Orthorhombic SrCaPdGa from first principles

The starting structure is a calculated one from the Alexandria database (agm005189901).

The geometry is from r2SCAN (our DFT code, 500 eV cutoff) under symmetry constraints. Values from PBEsol (our DFT code) follow a separate relaxation.

Computing times, on virtual CPUs of a shared AMD EPYC server
Method | k-points | One run
r2SCAN (our DFT code) | 8×8×8 | 70 s on 1 CPU
PBEsol (our DFT code) | 8×8×8 | 47 s on 1 CPU
rMS-RPBEl (VASP) | 8×8×8 | not given
SCAN (GPAW) | 8×8×8 | not given
HSE06 (our DFT code) | 7×7×7 | 60 s on 4 CPUs
HISS (our DFT code) | 7×7×7 | 65 s on 4 CPUs
One run is the wall time to compute the 4-atom cell from scratch, at fixed geometry with those k-points, plus any analysis of its bands, orbitals and charges, which differs between methods.

The plasma energy is the unscreened one, from the bands' slopes on the Fermi surface, which was sampled on a fine grid of its own, and not on the k-mesh. It is not the plasmon's energy, which is shifted by transitions between bands. Among metals that have been measured, Drude fits to optical data mostly come within 10% of such values for simple and noble metals. They are up to about 40% lower for transition metals and their compounds, and lower still for strongly correlated ones. The mean over directions is a root mean square. The resistivity is only the part that phonons cause in a perfect, ordered crystal, by the Boltzmann equation with harmonic phonons and no thermal expansion. In tests, half of 74 compounds measured 1.1 to 2 times r2SCAN's value, or 1.2 to 2.1 times PBEsol's, in part from their defects. A quarter measured more, carbides often several times as much, and a few about a third less than was computed. The mean over directions is the inverse of the mean conductivity, and is near a polycrystal's value.

data_SrCaPdGa
_symmetry_space_group_name_H-M 'Amm2'
_symmetry_Int_Tables_number 38
_cell_length_a 4.339
_cell_length_b 4.451
_cell_length_c 11.462
_cell_angle_alpha 90
_cell_angle_beta 90
_cell_angle_gamma 90
loop_
_atom_site_label
_atom_site_fract_x
_atom_site_fract_y
_atom_site_fract_z
Ca1 0.5 0 0.7173
Ga1 0 0 0.2907
Sr1 0 0 0.9989
Pd1 0.5 0 0.402

Method | Formation energy (eV/atom) | Volume per atom (Å³) | Resistivity from phonons at 300 K (mean over directions), in μΩ cm | Drude plasma energy (mean over directions), in eV
r2SCAN | −0.591 | 27.67 | 24.2 | 4.12
PBEsol | −0.543 | 26.66 | 24.5 | 3.95

It has no band gap in r2SCAN. It has none in HSE06 or HISS either.

At 0 K, r2SCAN finds no imaginary vibration in a supercell of 108 atoms.